Relaxed structures: In2AlAs3

A uniaxial stress strained In2AlAs3 along [11-20]. Positive strain is tensile. Indices refer to the conventional cell of the ordered crystal (P3m1). On the cubic axes of the simpler crystal in which Al and In aren't told apart, [11-20] is of the type <110>. The atoms and the rest of the lattice relaxed, so that the only stress is the imposed one.

In2AlAs3 (P3m1), -1.2% uniaxial strain along [11-20], relaxed in PBEsol (GPAW):
{"group": "Cm", "cell": {"a": 7.312, "b": 4.153, "c": 10.321, "beta": 90.32}, "sites": [["Al", "2a", 0.1664, 0.5, 0.6662], ["As", "2a", 0.0007, 0, 0.2487], ["As", "2a", 0.1672, 0.5, 0.9037], ["As", "2a", 0.3341, 0, 0.5959], ["In", "2a", 0.3326, 0, 0.3404], ["In", "2a", 0.499, 0.5, 0.9952]]}

In2AlAs3 (P3m1), -2.4% uniaxial strain along [11-20], relaxed in PBEsol (GPAW):
{"group": "Cm", "cell": {"a": 7.343, "b": 4.103, "c": 10.345, "beta": 90.62}, "sites": [["Al", "2a", 0.1663, 0.5, 0.6664], ["As", "2a", 0.0015, 0, 0.2483], ["As", "2a", 0.1677, 0.5, 0.9033], ["As", "2a", 0.3349, 0, 0.5956], ["In", "2a", 0.3318, 0, 0.3408], ["In", "2a", 0.4979, 0.5, 0.9956]]}

In2AlAs3 (P3m1), -3.6% uniaxial strain along [11-20], relaxed in PBEsol (GPAW):
{"group": "Cm", "cell": {"a": 7.374, "b": 4.052, "c": 10.371, "beta": 90.91}, "sites": [["Al", "2a", 0.166, 0.5, 0.6666], ["As", "2a", 0.0022, 0, 0.248], ["As", "2a", 0.1682, 0.5, 0.9029], ["As", "2a", 0.3357, 0, 0.5953], ["In", "2a", 0.331, 0, 0.3412], ["In", "2a", 0.4969, 0.5, 0.996]]}

In2AlAs3 (P3m1), -3.6% uniaxial strain along [11-20], other dimensions held, relaxed in PBEsol (GPAW):
{"group": "Cm", "cell": {"a": 7.281, "b": 4.052, "c": 10.298, "beta": 90.0}, "sites": [["Al", "2a", 0.1663, 0.5, 0.3337], ["As", "2a", 0.0025, 0, 0.752], ["As", "2a", 0.1677, 0.5, 0.0973], ["As", "2a", 0.3362, 0, 0.4045], ["In", "2a", 0.3311, 0, 0.6585], ["In", "2a", 0.4962, 0.5, 0.0039]]}
